Relaxed structures: FeCo2

Hydrostatic pressure was applied to FeCo2. The atoms and the lattice relaxed at each pressure.

FeCo2 (P-6m2), at 4 GPa, spin-polarized, relaxed in PBEsol (doubtful):
{"group": "P-6m2", "cell": {"a": 2.431, "c": 11.641}, "sites": [["Co", "1c", "1/3", "2/3", 0], ["Co", "1f", "2/3", "1/3", 0.5], ["Co", "2h", "1/3", "2/3", 0.3304], ["Fe", "2i", "2/3", "1/3", 0.1644]]}

FeCo2 (P-6m2), at 8 GPa, spin-polarized, relaxed in PBEsol (doubtful):
{"group": "P-6m2", "cell": {"a": 2.419, "c": 11.587}, "sites": [["Co", "1c", "1/3", "2/3", 0], ["Co", "1f", "2/3", "1/3", 0.5], ["Co", "2h", "1/3", "2/3", 0.3306], ["Fe", "2i", "2/3", "1/3", 0.1645]]}

FeCo2 (P-6m2), at 12 GPa, spin-polarized, relaxed in PBEsol (doubtful):
{"group": "P-6m2", "cell": {"a": 2.409, "c": 11.536}, "sites": [["Co", "1c", "1/3", "2/3", 0], ["Co", "1f", "2/3", "1/3", 0.5], ["Co", "2h", "1/3", "2/3", 0.3307], ["Fe", "2i", "2/3", "1/3", 0.1647]]}
